Relaxed structures: Mg2CaSn2S5

Films of Mg2CaSn2S5 with (100) faces were cut to different thicknesses. Each has the bulk's composition, and bare surfaces. Indices refer to the conventional cell of the ordered crystal (I4/mmm). The in-plane lattice was held at the bulk's, and all atoms relaxed.

The (100) surface of Mg2CaSn2S5 (I4/mmm), 4.0 Å film, relaxed in PBE (VASP):
20
Lattice="27.7613 0 0 0 3.9954 0 0 0 14.9969" pbc="T T F"
S 0 1.998 6.042
Sn 2.922 1.998 6.014
Sn 24.84 1.998 6.014
S 5.95 1.998 6.24
S 21.812 1.998 6.24
S 10.922 1.998 7.199
S 16.839 1.998 7.199
Ca 13.881 1.998 7.307
Mg 8.207 1.998 7.448
Mg 19.555 1.998 7.448
Mg 5.674 0 7.548
Mg 22.087 0 7.548
Ca 0 0 7.689
S 2.958 0 7.798
S 24.803 0 7.798
S 7.931 0 8.757
S 19.83 0 8.757
Sn 10.959 0 8.982
S 13.881 0 8.955
Sn 16.802 0 8.982

The (100) surface of Mg2CaSn2S5 (I4/mmm), 6.0 Å film, relaxed in PBE (VASP):
30
Lattice="27.7613 0 0 0 3.9954 0 0 0 16.9938" pbc="T T F"
S 0 1.998 6.514
Sn 2.762 1.998 6.46
S 10.977 1.998 6.459
S 16.785 1.998 6.459
Sn 25 1.998 6.46
Ca 13.881 1.998 6.602
S 5.873 1.998 6.721
S 21.889 1.998 6.721
Mg 8.298 1.998 6.872
Mg 19.463 1.998 6.872
Ca 0 0 8.497
S 2.923 0 8.497
Mg 5.711 0 8.497
S 8.409 0 8.497
Sn 11.053 0 8.497
S 13.881 0 8.497
Sn 16.708 0 8.497
S 19.352 0 8.497
Mg 22.05 0 8.497
S 24.838 0 8.497
Mg 8.298 1.998 10.122
Mg 19.463 1.998 10.122
S 5.873 1.998 10.272
S 21.889 1.998 10.272
Ca 13.881 1.998 10.392
S 0 1.998 10.479
Sn 2.762 1.998 10.534
S 10.977 1.998 10.535
S 16.785 1.998 10.535
Sn 25 1.998 10.534

The (100) surface of Mg2CaSn2S5 (I4/mmm), 8.0 Å film, relaxed in PBE (VASP):
40
Lattice="27.7613 0 0 0 3.9954 0 0 0 18.9908" pbc="T T F"
Sn 2.767 1.998 5.957
Sn 24.995 1.998 5.957
S 0 1.998 6.152
S 6.07 1.998 6.391
S 21.691 1.998 6.391
S 10.989 1.998 6.872
S 16.773 1.998 6.872
Ca 13.881 1.998 7.044
Mg 8.338 1.998 7.284
Mg 19.423 1.998 7.284
S 2.976 0 7.72
S 24.786 0 7.72
Mg 5.715 0 7.766
Mg 22.046 0 7.766
Ca 0 0 7.977
S 8.228 0 8.747
Sn 10.942 0 8.724
Sn 16.819 0 8.724
S 19.533 0 8.747
S 13.881 0 8.792
S 0 1.998 10.199
S 5.652 1.998 10.244
S 22.109 1.998 10.244
Sn 2.939 1.998 10.266
Sn 24.823 1.998 10.266
Ca 13.881 1.998 11.013
Mg 8.165 1.998 11.225
Mg 19.596 1.998 11.225
S 10.905 1.998 11.271
S 16.856 1.998 11.271
Mg 5.542 0 11.707
Mg 22.219 0 11.707
Ca 0 0 11.946
S 2.892 0 12.119
S 24.87 0 12.119
S 7.811 0 12.6
S 19.951 0 12.6
S 13.881 0 12.839
Sn 11.114 0 13.034
Sn 16.647 0 13.034
